Relaxed structures from a DFT study of interstitial Fe in Si3N4 (P31c)

They can include metastable forms and reference structures, such as a clean host or a free molecule. Learned potentials proposed many of the starting structures, and made any amorphous part.

A periodic cell (FeN48Si36, charge -4), relaxed in r2SCAN:
85
Lattice="3.8763 -6.7139 5.6197 -7.7525 0 5.6197 -3.8763 -6.7139 -5.6197" pbc="T T T"
N -3.957 -6.705 -3.946
N -2.726 -8.842 -2.578
N -6.377 -6.712 -2.559
N -2.694 -4.589 -2.55
N -1.684 -11.124 -1.256
N -8.795 -6.434 -1.254
N -5.586 -4.381 -1.269
N -5.079 -9.341 -1.248
N -3.959 -6.719 -1.195
N -1.2 -6.4 -1.194
N -1.184 -2.676 -1.237
Si -3.605 -8.406 -1.137
Si -5.566 -6.131 -1.127
Si -2.664 -5.572 -1.087
Si -1.324 -9.978 -0.009
Si -5.215 -3.161 -0.042
Si -2.374 -2.916 0.009
Si -6.225 -9.597 0.061
Si -7.996 -7.252 0.087
N -2.617 -8.88 0.189
N -6.362 -6.722 0.245
N -2.801 -4.553 0.269
N -1.159 -10.789 1.537
N -0.927 -7.094 1.512
N -8.96 -6.938 1.49
N -3.757 -6.784 1.474
N -4.921 -3.607 1.528
N -1.749 -2.315 1.549
N -5.589 -9.092 1.566
Si -10.393 -7.818 1.648
Si -2.489 -7.834 1.583
Si 0.298 -11.734 1.682
Si -1.687 -0.587 1.676
Si -5.501 -7.101 1.833
Si -3.821 -5.014 1.788
N -3.875 -11.229 2.513
N -0.016 -4.479 2.522
N -5.298 -5.545 2.623
N -7.77 -4.611 2.55
Si -4.133 -12.912 2.829
Si -2.316 -10.53 2.815
Si -5.237 -10.201 2.792
Si -0.21 -6.196 2.786
Si -6.122 -4.007 2.818
Si 1.547 -3.814 2.846
Si -1.404 -3.461 2.83
Si -7.982 -6.399 2.912
Si -9.066 -3.538 2.851
N -2.674 -8.852 2.997
N -6.631 -2.203 3.029
N -6.501 -11.376 3.054
N 1.425 -6.723 3.111
N -2.668 -4.588 3.064
Fe -6.597 -7.942 3.439
N -5.05 -9.363 4.344
N -1.02 -6.355 4.344
Si -5.558 -6.181 4.312
Si -3.59 -8.356 4.398
Si -6.448 -12.351 4.485
N -3.84 -6.698 4.533
Si 2.241 -6.144 4.497
Si -2.58 -5.58 4.469
N -5.724 -4.358 4.536
Si -7.466 -1.766 4.457
N 0.015 -8.868 5.147
N -7.7 -8.963 5.273
N -3.929 -2.231 5.394
Si -7.81 -7.184 5.476
Si -0.237 -7.234 5.602
Si -6.155 -9.633 5.671
Si -5.297 -3.271 5.702
N -2.662 -8.782 5.774
N -6.566 -11.314 5.859
N 1.393 -6.692 5.888
N -2.691 -4.585 5.87
N -6.584 -2.117 5.887
N -6.269 -6.61 6.014
N -5.548 -9.068 7.197
N -1.041 -7.051 7.156
N -5.022 -4.059 7.248
Si -2.578 -7.909 7.278
Si -5.501 -7.303 7.322
N -3.865 -6.739 7.338
Si -3.582 -5.039 7.284
N -3.895 -6.748 10.127

A periodic cell (FeN48Si36, charge -4, atomic moments summing to 1.7 μB), relaxed in r2SCAN:
85
Lattice="3.8763 -6.7139 5.6197 -7.7525 0 5.6197 -3.8763 -6.7139 -5.6197" pbc="T T T"
N -3.952 -6.708 -3.949
N -2.714 -8.845 -2.582
N -6.382 -6.704 -2.565
N -2.706 -4.585 -2.548
N -1.687 -11.125 -1.264
N -5.076 -9.341 -1.304
N -5.593 -4.386 -1.26
N -3.971 -6.726 -1.198
N -8.801 -6.431 -1.243
N -1.227 -6.402 -1.16
N -1.183 -2.675 -1.232
Si -3.605 -8.412 -1.148
Si -5.577 -6.138 -1.12
Si -2.689 -5.569 -1.091
Si -0.143 -7.184 -0.07
Si -1.332 -9.988 -0.008
Si -6.188 -9.602 0.019
Si -5.221 -3.164 -0.039
Si -2.384 -2.914 0.003
Si -7.996 -7.242 0.101
N -2.615 -8.881 0.182
N -6.366 -6.724 0.256
N -2.827 -4.551 0.266
N -5.419 -9.102 1.436
N -1.172 -10.794 1.54
N -0.944 -7.096 1.544
N -8.929 -6.933 1.527
N -3.755 -6.794 1.474
N -4.921 -3.602 1.538
N -1.754 -2.312 1.532
Si -2.505 -7.853 1.591
Si 0.289 -11.735 1.683
Si -10.372 -7.806 1.658
Si -1.686 -0.584 1.672
Si -5.491 -7.186 1.823
Si -3.834 -5.032 1.781
N -3.895 -11.215 2.535
N -0.013 -4.482 2.499
N -5.327 -5.575 2.588
N -7.769 -4.608 2.571
Si -4.141 -12.895 2.838
Si -2.332 -10.537 2.825
Si -5.266 -10.152 2.772
Si -0.214 -6.187 2.802
Si -6.124 -3.999 2.809
Si 1.55 -3.813 2.835
Si -1.407 -3.467 2.796
Si -9.07 -3.544 2.862
N -6.501 -11.374 3.035
N -2.674 -8.853 3.009
Si -7.955 -6.388 2.984
N -2.667 -4.597 3.045
N -6.642 -2.204 3.025
N 1.425 -6.717 3.087
Fe -6.58 -7.974 3.622
Si -5.543 -6.1 4.293
N -5.049 -9.359 4.358
Si -3.592 -8.348 4.405
N -1.018 -6.35 4.351
Si -6.452 -12.343 4.473
N -3.844 -6.686 4.527
Si 2.241 -6.145 4.486
Si -2.578 -5.574 4.46
N -5.672 -4.317 4.516
Si -7.465 -1.762 4.461
N 0.005 -8.867 5.144
N -7.711 -8.957 5.309
N -3.9 -2.219 5.413
Si -0.239 -7.233 5.611
Si -6.158 -9.642 5.684
Si -5.267 -3.246 5.703
N -2.66 -8.775 5.777
N -6.579 -11.316 5.856
N -6.278 -6.699 5.946
N 1.393 -6.69 5.879
N -2.689 -4.579 5.857
N -6.561 -2.099 5.885
N -5.546 -9.079 7.205
N -1.043 -7.046 7.163
N -5.027 -4.07 7.233
Si -2.577 -7.906 7.28
Si -5.496 -7.319 7.311
N -3.869 -6.738 7.324
Si -3.581 -5.038 7.268
N -3.897 -6.746 10.117

A periodic cell (FeN96Si72, charge +2, atomic moments summing to 3.8 μB), relaxed in r2SCAN:
169
Lattice="0 13.4278 0 11.6288 6.7139 0 -3.8763 6.7139 -11.2395" pbc="T T T"
N -2.674 8.858 -11.022
N 1.247 11.314 -11.024
N -2.457 13.398 -11.022
N 5.297 13.401 -11.022
N 1.207 15.567 -11.026
N -2.627 18.03 -11.025
N 5.135 18.032 -11.023
N 1.423 20.118 -11.025
N 5.08 22.284 -11.021
N 2.712 9.334 -9.708
N -1.731 11.115 -9.712
N 2.849 13.127 -9.71
N -1.16 16.046 -9.711
N 6.615 16.085 -9.711
N 2.193 17.829 -9.712
N -1.029 19.84 -9.711
N 6.747 19.801 -9.711
N 6.067 24.539 -9.709
Si 1.321 12.309 -9.598
Si 6.122 12.843 -9.596
Si -1.629 12.852 -9.592
N -0.001 13.426 -9.599
N 7.75 13.43 -9.598
Si 0.313 15.13 -9.601
Si 8.068 15.128 -9.592
Si -2.559 19.022 -9.6
Si 5.192 19.021 -9.592
Si 2.248 19.563 -9.6
N 3.88 20.144 -9.598
Si 4.185 21.848 -9.596
N -0.006 8.957 -8.746
N 3.883 15.67 -8.747
N 7.753 22.374 -8.746
Si -0.222 7.269 -8.435
Si 1.568 9.608 -8.433
Si -1.357 9.989 -8.427
Si 3.659 13.981 -8.435
Si -2.306 16.317 -8.435
Si 5.452 16.324 -8.427
Si 2.53 16.701 -8.436
Si 7.534 20.689 -8.427
Si 6.402 23.411 -8.434
N -2.63 8.826 -8.211
N 1.204 11.294 -8.217
N -2.451 13.453 -8.211
N 5.301 13.453 -8.216
N 1.247 15.546 -8.215
N -2.666 18.006 -8.214
N 5.083 18.008 -8.212
N 1.421 20.164 -8.214
N 5.123 22.254 -8.216
N -1.029 7.024 -6.889
N 2.185 9.033 -6.9
N -1.163 10.815 -6.902
N 6.591 10.806 -6.901
N 2.853 13.734 -6.902
N -1.69 15.742 -6.889
N 6.07 15.744 -6.901
N 2.721 17.523 -6.891
N 6.723 20.443 -6.901
Si 2.252 7.303 -6.8
Si 0.312 11.727 -6.793
Si 8.055 11.728 -6.802
N 0.001 13.43 -6.784
N 7.752 13.428 -6.783
Si -1.627 14.004 -6.789
Si 6.122 14.01 -6.793
Si 1.322 14.542 -6.802
Si 9.064 14.552 -6.789
Si 4.193 18.446 -6.79
N 3.876 20.144 -6.784
Si 5.194 21.264 -6.793
N 0.002 17.905 -5.957
N 3.876 11.191 -5.925
N 7.753 17.905 -5.932
Si -0.204 6.163 -5.646
Si 2.523 10.158 -5.624
Si 5.448 10.536 -5.624
Si 3.657 12.88 -5.625
Si -1.356 16.886 -5.647
Si 6.401 16.872 -5.626
Si 1.565 17.24 -5.646
Si 9.324 17.252 -5.626
Si 7.533 19.593 -5.625
N 1.424 6.7 -5.406
N 5.087 8.848 -5.406
N 1.242 11.315 -5.406
N 8.991 11.314 -5.408
N 5.301 13.411 -5.406
N 1.214 15.56 -5.408
N 8.973 15.559 -5.398
N 5.112 18.023 -5.399
N 9.174 20.135 -5.399
N 2.713 9.327 -4.092
N 6.075 11.116 -4.093
N 2.843 13.13 -4.092
N 6.599 16.049 -4.093
N 9.939 17.835 -4.093
N 6.721 19.834 -4.092
N -1.08 2.746 -4.024
N 2.058 4.405 -4.031
Si 2.245 6.167 -3.987
N -0.962 6.283 -4.025
N 3.872 6.71 -3.972
Si 4.19 8.418 -3.986
Si 1.317 12.307 -3.986
Si 9.039 12.291 -3.99
Si 6.121 12.849 -3.987
N -0.003 13.438 -3.973
N 7.76 13.429 -3.973
Si 0.345 15.117 -3.987
Si 8.068 15.136 -3.981
Si 5.196 19.016 -3.982
Si 9.993 19.564 -3.981
N 7.735 8.947 -3.146
N 0.003 8.976 -3.148
N 3.895 15.65 -3.146
Si -0.234 7.327 -2.797
Si 7.52 7.255 -2.812
Si 1.581 9.626 -2.819
Si 9.283 9.567 -2.796
Si 6.381 9.986 -2.819
Si 3.669 13.959 -2.817
Si 5.466 16.314 -2.813
Si 2.584 16.678 -2.805
Si 10.274 16.72 -2.812
Fe 0.001 4.489 -2.736
N 1.381 6.686 -2.569
N 5.112 8.827 -2.594
N 1.21 11.304 -2.594
N 9.031 11.286 -2.571
N 5.307 13.44 -2.593
N 9.013 15.536 -2.602
N 1.225 15.598 -2.569
N 5.069 17.997 -2.602
N 9.174 20.181 -2.602
N 2.725 4.095 -1.286
N 6.72 7.019 -1.281
N 2.177 9.025 -1.288
N 9.925 9.015 -1.275
N 6.606 10.804 -1.29
N 2.85 13.745 -1.287
N 10.596 13.757 -1.276
N 6.068 15.74 -1.281
N 10.469 17.529 -1.28
Si 4.204 5.021 -1.167
N 3.87 6.716 -1.171
Si 2.247 7.297 -1.155
Si 9.995 7.275 -1.164
Si 5.191 7.839 -1.167
Si 0.316 11.728 -1.167
Si 8.067 11.73 -1.156
N 0.001 13.433 -1.169
N 7.756 13.425 -1.17
Si 6.123 14.005 -1.167
Si 1.317 14.547 -1.155
Si 9.054 14.566 -1.164
N 0.001 4.479 -0.502
N 3.878 11.191 -0.321
N 7.751 17.905 -0.319
Si 1.594 3.813 -0.005
Si 7.528 6.162 -0.001
Si 10.259 10.141 -0.006
Si 2.527 10.155 -0.004
Si 5.452 10.54 -0.004
Si 3.655 12.879 -0.003
Si 11.406 12.906 -0.006
Si 6.404 16.867 -0.001
Si 9.323 17.258 0

A periodic cell (FeN96Si72, atomic moments summing to 2 μB), relaxed in r2SCAN:
169
Lattice="0 13.4278 0 11.6288 6.7139 0 -3.8763 6.7139 -11.2395" pbc="T T T"
Si 5.442 23.949 -11.225
N -2.667 8.851 -11.023
N 1.247 11.312 -11.022
N -2.454 13.407 -11.023
N 5.294 13.428 -11.023
N 1.213 15.559 -11.025
N 5.12 18.025 -11.025
N -2.597 18.062 -11.035
N 1.423 20.12 -11.022
N 5.003 22.257 -11.041
Fe 7.538 23.229 -10.67
N 2.705 9.336 -9.702
N -1.688 11.111 -9.711
N 5.973 11.167 -9.654
N 2.851 13.125 -9.706
N 6.593 16.049 -9.709
N -1.133 16.054 -9.701
N 2.181 17.824 -9.707
N -1.021 19.845 -9.707
N 6.722 19.829 -9.709
Si 1.321 12.304 -9.599
Si -1.626 12.845 -9.599
Si 6.108 12.887 -9.59
N 0.002 13.426 -9.595
N 7.751 13.43 -9.593
Si 0.328 15.125 -9.597
Si 8.067 15.133 -9.599
Si -2.552 19.035 -9.584
Si 5.186 19.014 -9.6
Si 2.239 19.556 -9.596
N 3.867 20.129 -9.589
Si 4.164 21.83 -9.595
N 7.759 22.362 -8.757
N -0.001 8.955 -8.737
N 3.874 15.675 -8.742
Si -0.218 7.269 -8.428
Si 1.568 9.609 -8.427
Si -1.352 9.988 -8.431
Si 3.648 13.99 -8.427
Si -2.294 16.333 -8.443
Si 5.449 16.319 -8.428
Si 2.524 16.704 -8.427
Si 7.533 20.662 -8.426
Si 6.38 23.419 -8.442
N -2.632 8.829 -8.214
N 1.207 11.296 -8.211
N -2.452 13.434 -8.21
N 5.295 13.488 -8.205
N 1.254 15.537 -8.209
N -2.644 18.02 -8.198
N 5.086 18.007 -8.21
N 1.422 20.164 -8.21
N 5.119 22.243 -8.222
N -1.027 7.022 -6.897
N 2.187 9.029 -6.897
N -1.161 10.811 -6.9
N 6.603 10.792 -6.898
N 2.848 13.734 -6.895
N -1.698 15.743 -6.902
N 6.066 15.751 -6.893
N 2.715 17.525 -6.896
N 6.731 20.453 -6.894
Si 2.246 7.294 -6.787
Si 0.312 11.729 -6.789
Si 8.067 11.725 -6.785
N -0.002 13.431 -6.783
N 7.751 13.428 -6.785
Si -1.631 14.01 -6.789
Si 6.123 14.018 -6.781
Si 1.318 14.549 -6.784
Si 9.069 14.55 -6.79
Si 4.189 18.441 -6.787
N 3.876 20.142 -6.782
Si 5.193 21.263 -6.791
N 3.882 11.19 -5.936
N -0.002 17.903 -5.933
N 7.751 17.908 -5.933
Si -0.221 6.163 -5.621
Si 2.529 10.156 -5.623
Si 5.454 10.534 -5.622
Si 3.658 12.877 -5.622
Si -1.353 16.867 -5.623
Si 6.402 16.874 -5.618
Si 1.57 17.252 -5.62
Si 9.322 17.253 -5.627
Si 7.534 19.594 -5.615
N 1.423 6.691 -5.402
N 5.085 8.847 -5.406
N 1.249 11.315 -5.408
N 8.997 11.313 -5.399
N 5.3 13.407 -5.402
N 1.208 15.564 -5.402
N 8.958 15.566 -5.408
N 5.122 18.031 -5.402
N 9.177 20.123 -5.402
N -1.159 2.617 -4.09
N -1.027 6.407 -4.088
N 2.72 9.334 -4.091
N 6.064 11.111 -4.088
N 2.851 13.122 -4.09
N 6.593 16.049 -4.088
N 2.187 17.827 -4.088
N 9.939 17.826 -4.096
N 6.725 19.836 -4.086
Si 2.246 6.133 -3.978
N 3.875 6.713 -3.973
Si 4.19 8.414 -3.981
Si 1.321 12.306 -3.984
Si 9.069 12.305 -3.978
Si 6.122 12.846 -3.979
N 0.003 13.426 -3.975
N 7.752 13.427 -3.979
Si 0.314 15.129 -3.979
Si 8.064 15.128 -3.985
Si 5.192 19.02 -3.976
Si 10.001 19.561 -3.979
N 0.007 8.947 -3.125
N 7.754 8.95 -3.125
N 3.877 15.665 -3.126
Si -0.222 7.261 -2.811
Si 7.533 7.263 -2.81
Si 1.578 9.605 -2.813
Si 9.326 9.604 -2.815
Si 6.402 9.983 -2.813
Si 3.656 13.977 -2.812
Si 5.448 16.317 -2.81
Si 2.527 16.7 -2.812
Si 10.28 16.691 -2.829
N 1.422 6.732 -2.591
N 5.123 8.823 -2.596
N 1.218 11.292 -2.6
N 8.962 11.29 -2.596
N 5.297 13.446 -2.595
N 1.247 15.542 -2.594
N 9.003 15.532 -2.604
N 5.085 18.004 -2.594
N 9.177 20.162 -2.594
N 2.718 4.093 -1.279
N 6.726 7.018 -1.28
N 2.201 9.025 -1.283
N 9.942 9.032 -1.283
N 6.596 10.799 -1.279
N 2.848 13.732 -1.279
N 10.595 13.727 -1.279
N 6.06 15.738 -1.279
N 10.47 17.532 -1.302
Si 4.193 5.009 -1.167
N 3.879 6.71 -1.164
Si 2.251 7.288 -1.171
Si 9.997 7.299 -1.17
Si 5.196 7.832 -1.171
Si 0.317 11.742 -1.187
Si 8.064 11.719 -1.173
N -0.001 13.436 -1.166
N 7.745 13.414 -1.178
Si 6.12 14.004 -1.17
Si 9.055 14.54 -1.179
Si 1.319 14.553 -1.168
N 0.001 4.475 -0.315
N 3.883 11.189 -0.317
N 7.752 17.906 -0.321
Si 1.574 3.823 -0.004
Si 7.533 6.163 -0.001
Si 2.537 10.149 0.001
Si 10.277 10.155 -0.003
Si 5.452 10.533 -0.003
Si 3.658 12.877 -0.003
Si 11.407 12.874 -0.003
Si 6.406 16.866 -0.002

A periodic cell (FeN96Si72, charge -2), relaxed in r2SCAN:
169
Lattice="0 13.4278 0 11.6288 6.7139 0 -3.8763 6.7139 -11.2395" pbc="T T T"
Si -2.298 10.533 -11.218
Si -1.356 16.878 -11.237
Si 6.404 16.873 -11.237
Si 7.547 19.591 -11.191
Si 5.449 23.966 -11.234
N -2.666 8.848 -10.998
N 1.249 11.311 -11.017
N -2.431 13.402 -10.996
N 5.304 13.418 -11.018
N 1.212 15.563 -11.018
N -2.634 18.032 -11.021
N 5.124 18.034 -11.031
N 1.426 20.107 -11.048
N 5.097 22.283 -10.999
N -1.019 19.832 -9.776
N 2.725 9.334 -9.709
N -1.69 11.102 -9.68
N 2.852 13.126 -9.71
N 6.602 16.047 -9.697
N -1.158 16.054 -9.704
N 2.196 17.823 -9.718
N 6.74 19.814 -9.664
N 6.06 24.547 -9.7
Si 1.324 12.305 -9.594
Si -1.621 12.835 -9.572
Si 6.13 12.855 -9.591
N 0.007 13.428 -9.578
N 7.758 13.428 -9.59
Si 0.314 15.133 -9.594
Si -2.55 19.026 -9.593
Si 5.201 19.01 -9.6
Si 2.27 19.559 -9.633
N 3.896 20.139 -9.609
Si 4.197 21.841 -9.595
Si 8.086 15.129 -9.544
N 0.009 8.965 -8.784
N 3.879 15.665 -8.743
N 7.753 22.373 -8.742
Si -0.184 7.262 -8.523
Si 1.573 9.603 -8.436
Si -1.368 9.949 -8.404
Si 3.658 13.98 -8.431
Si -2.305 16.322 -8.422
Si 5.456 16.311 -8.419
Si 2.53 16.706 -8.43
Si 7.539 20.691 -8.407
Si 6.403 23.415 -8.427
N 1.465 20.189 -8.274
N 1.223 11.296 -8.207
N -2.448 13.447 -8.194
N 5.299 13.455 -8.209
N 1.248 15.547 -8.214
N -2.692 17.999 -8.222
N 5.087 17.998 -8.212
N 5.123 22.254 -8.207
N -2.619 8.783 -8.15
N -0.973 6.917 -7.074
N 2.178 9.019 -6.904
N -1.154 10.815 -6.895
N 6.576 10.794 -6.892
N 2.829 13.728 -6.914
N -1.699 15.742 -6.892
N 6.059 15.738 -6.883
N 2.729 17.514 -6.898
N 6.733 20.46 -6.877
Si 2.251 7.276 -6.815
Si 0.314 11.73 -6.79
Si 8.06 11.712 -6.763
N -0.002 13.432 -6.776
N 7.739 13.407 -6.776
Si -1.631 14.018 -6.772
Si 6.128 13.998 -6.768
Si 1.31 14.56 -6.784
Si 4.195 18.434 -6.785
N 3.891 20.135 -6.806
Si 5.192 21.26 -6.787
Si 9.17 14.41 -6.659
N 3.845 11.176 -5.951
N 0.002 17.882 -6.04
N 7.748 17.913 -5.928
Si -0.246 6.166 -5.616
Si 2.505 10.137 -5.618
Si 5.418 10.526 -5.627
Si 3.622 12.865 -5.638
Si -1.355 16.906 -5.622
Si 6.41 16.857 -5.599
Si 1.548 17.269 -5.635
Si 9.327 17.284 -5.613
Si 7.529 19.595 -5.604
N 1.465 6.646 -5.452
N 5.059 8.84 -5.405
N 1.232 11.306 -5.399
N 8.981 11.303 -5.394
N 5.247 13.394 -5.415
N 1.218 15.564 -5.397
N 8.972 15.614 -5.388
N 5.129 18.029 -5.398
N 9.175 20.12 -5.391
Fe -1.365 7.672 -4.458
N -1.157 2.632 -4.095
N 2.7 9.326 -4.08
N 5.974 11.088 -4.083
Si 9.156 12.522 -4.058
N 2.825 13.121 -4.1
N 6.602 16.039 -4.08
N 2.18 17.824 -4.091
N 9.949 17.843 -4.075
N 6.724 19.844 -4.075
Si 2.221 6.134 -3.986
N 3.872 6.707 -3.972
Si 4.177 8.406 -3.971
Si 1.301 12.299 -3.973
Si 6.025 12.816 -3.968
N -0.001 13.437 -3.967
Si 0.307 15.146 -3.977
Si 5.189 19.023 -3.975
Si 10.001 19.572 -3.963
N -0.633 5.87 -3.867
N 7.586 13.39 -3.931
Si 8.082 15.029 -3.943
N -0.037 8.928 -3.092
N 7.759 8.971 -3.127
N 3.864 15.676 -3.123
Si 7.539 7.287 -2.81
Si 1.54 9.579 -2.805
Si 9.324 9.691 -2.835
Si 6.401 9.995 -2.816
Si 3.618 13.992 -2.82
Si 5.451 16.317 -2.823
Si 2.513 16.713 -2.81
Si 10.247 16.698 -2.79
Si -0.205 7.119 -2.732
N 1.496 6.774 -2.56
N 5.127 8.817 -2.591
N 1.201 11.285 -2.588
N 8.928 11.355 -2.636
N 5.228 13.431 -2.573
N 1.237 15.551 -2.582
N 5.083 18.007 -2.589
N 9.173 20.172 -2.584
N 8.906 15.638 -2.507
N 2.717 4.094 -1.265
N 6.74 7.031 -1.273
N 2.181 9.036 -1.262
N 9.935 9.055 -1.291
N 6.593 10.815 -1.282
N 2.823 13.734 -1.293
N 6.041 15.741 -1.278
N 10.466 17.54 -1.264
Si 4.192 5.01 -1.163
Si 9.994 7.321 -1.169
Si 5.207 7.837 -1.164
Si 0.309 11.733 -1.165
Si 8.079 11.745 -1.207
N -0.009 13.438 -1.159
N 7.75 13.446 -1.152
N 10.617 13.747 -1.187
Si 6.117 14.004 -1.192
Si 1.304 14.561 -1.154
Si 9.077 14.56 -1.159
N 3.9 6.714 -1.136
Si 2.275 7.305 -1.14
N 0.011 4.48 -0.285
N 3.88 11.177 -0.335
N 7.752 17.907 -0.306
Si 7.542 6.167 0
Si 5.454 10.536 -0.01
Si 3.659 12.865 -0.047
Si 6.403 16.863 -0.005

A periodic cell (FeN96Si72, charge -4), relaxed in r2SCAN:
169
Lattice="0 13.4278 0 11.6288 6.7139 0 -3.8763 6.7139 -11.2395" pbc="T T T"
Si -2.289 10.528 -11.232
Si -1.363 16.883 -11.224
Si 1.554 17.276 -11.211
Si -0.215 19.628 -11.202
N 1.245 11.387 -11.102
N 5.154 17.983 -11.076
N -2.69 8.848 -11.038
N -2.442 13.39 -11
N 5.279 13.453 -11.028
N 1.163 15.567 -11.044
N -2.689 17.985 -11.019
N 1.427 20.133 -11.038
N 5.026 22.282 -11.011
N -1.186 19.92 -9.803
N 3.993 20.071 -9.808
N 2.865 9.814 -9.742
N -1.668 11.076 -9.699
N 2.841 13.101 -9.729
N -1.169 16.043 -9.7
N 6.582 16.034 -9.735
N 2.161 17.76 -9.698
Si 5.22 18.993 -9.653
N 6.781 19.777 -9.708
N 6.016 24.544 -9.732
Si 1.313 12.243 -9.596
Si -1.617 12.813 -9.583
Si 6.077 12.843 -9.609
N 0.002 13.409 -9.599
N 7.692 13.426 -9.6
Si 0.304 15.109 -9.609
Si 8.059 15.119 -9.601
Si -2.611 19.03 -9.633
Si 3.953 21.833 -9.475
Si 2.259 19.771 -9.437
N 7.738 22.381 -8.76
N 0.004 8.821 -8.723
N 3.878 15.625 -8.74
N 2.479 21.312 -8.626
Si 5.439 16.31 -8.452
Si 2.522 16.663 -8.469
Si 6.35 23.397 -8.454
Si -0.205 7.03 -8.376
Si 1.654 9.425 -8.447
Si -1.29 9.896 -8.429
Si 3.626 13.946 -8.438
Si -2.326 16.327 -8.441
Si 7.529 20.688 -8.446
N -2.69 8.859 -8.21
N 1.137 11.235 -8.236
N -2.45 13.45 -8.213
N 5.259 13.419 -8.211
N 1.251 15.488 -8.223
N -2.699 18.012 -8.236
N 5.091 17.987 -8.242
N 5.107 22.25 -8.199
Fe 1.18 18.921 -7.836
N -1.191 7.021 -6.873
Si 2.203 7.248 -6.944
N -1.171 10.777 -6.895
N 6.572 10.809 -6.916
N 2.834 13.714 -6.894
N 6.043 15.733 -6.91
N -1.696 15.75 -6.908
N 2.713 17.495 -6.913
N 6.748 20.469 -6.902
Si 0.31 11.686 -6.809
Si 8.045 11.738 -6.807
N -0.014 13.412 -6.775
N 7.686 13.429 -6.799
Si -1.63 14.01 -6.795
Si 6.074 13.998 -6.797
Si 1.303 14.525 -6.79
Si 8.991 14.569 -6.794
Si 4.181 18.476 -6.835
Si 5.187 21.267 -6.785
N 2.031 9.079 -6.725
N 3.934 20.138 -6.701
N 0.036 17.914 -5.99
N 3.855 11.187 -5.891
N 7.739 17.912 -5.938
Si -0.073 6.259 -5.794
Si -1.341 16.907 -5.656
Si 2.47 10.162 -5.566
Si 5.432 10.537 -5.627
Si 3.631 12.864 -5.606
Si 6.388 16.866 -5.634
Si 1.587 17.249 -5.612
Si 9.311 17.249 -5.633
Si 7.527 19.6 -5.636
N 5.106 8.857 -5.383
N 8.982 11.308 -5.428
N 1.23 11.376 -5.379
N 5.268 13.414 -5.399
N 1.209 15.556 -5.406
N 8.899 15.586 -5.404
N 5.108 18.013 -5.427
N 9.172 20.125 -5.407
N 1.453 6.855 -5.252
N -1.156 2.654 -4.114
N -0.987 6.392 -4.139
N 6.063 11.128 -4.096
N 2.833 13.144 -4.075
N 6.576 16.051 -4.095
N 2.186 17.838 -4.083
N 9.927 17.825 -4.091
N 6.72 19.839 -4.104
Si 2.234 6.175 -3.951
Si 4.181 8.429 -3.982
N 2.742 9.393 -4.013
Si 1.299 12.332 -3.963
Si 9.11 12.332 -4.021
Si 6.125 12.861 -3.986
N 7.755 13.431 -4.013
N -0.023 13.45 -3.956
Si 0.302 15.146 -3.983
Si 8.053 15.132 -3.972
Si 5.175 19.027 -4.015
Si 9.986 19.558 -3.983
N 3.882 6.728 -3.934
N 0.001 8.949 -3.111
N 7.75 8.965 -3.14
N 3.866 15.675 -3.132
Si -0.222 7.239 -2.843
Si 7.517 7.279 -2.827
Si 1.564 9.612 -2.786
Si 9.32 9.629 -2.838
Si 6.396 10.006 -2.811
Si 3.66 13.989 -2.808
Si 5.439 16.328 -2.815
Si 2.516 16.707 -2.814
Si 10.27 16.689 -2.811
N 5.124 8.846 -2.601
N 1.188 11.304 -2.586
N 8.949 11.307 -2.626
N 5.304 13.477 -2.61
N 1.237 15.543 -2.596
N 8.995 15.534 -2.597
N 5.064 18.017 -2.627
N 9.16 20.17 -2.605
N 1.41 6.708 -2.528
N 2.715 4.095 -1.286
N 6.711 7.063 -1.295
N 9.961 9.024 -1.323
N 6.582 10.813 -1.276
N 2.852 13.739 -1.292
N 10.6 13.731 -1.281
N 6.067 15.774 -1.292
N 10.452 17.516 -1.287
Si 4.172 5.045 -1.207
N 3.857 6.739 -1.183
Si 9.994 7.296 -1.182
Si 5.171 7.857 -1.182
N 2.164 9.036 -1.25
Si 0.285 11.711 -1.165
Si 8.06 11.739 -1.179
N -0.008 13.421 -1.164
N 7.745 13.432 -1.24
Si 6.12 14.025 -1.157
Si 1.322 14.538 -1.169
Si 2.231 7.304 -1.144
Si 9.056 14.558 -1.132
N 7.784 17.985 -0.513
N 0.024 4.466 -0.335
N 3.851 11.211 -0.298
Si 6.436 16.983 -0.068
Si 7.523 6.185 -0.038
Si 10.302 10.137 -0.035
Si 11.422 12.869 -0.014
Si 9.27 17.226 -0.023
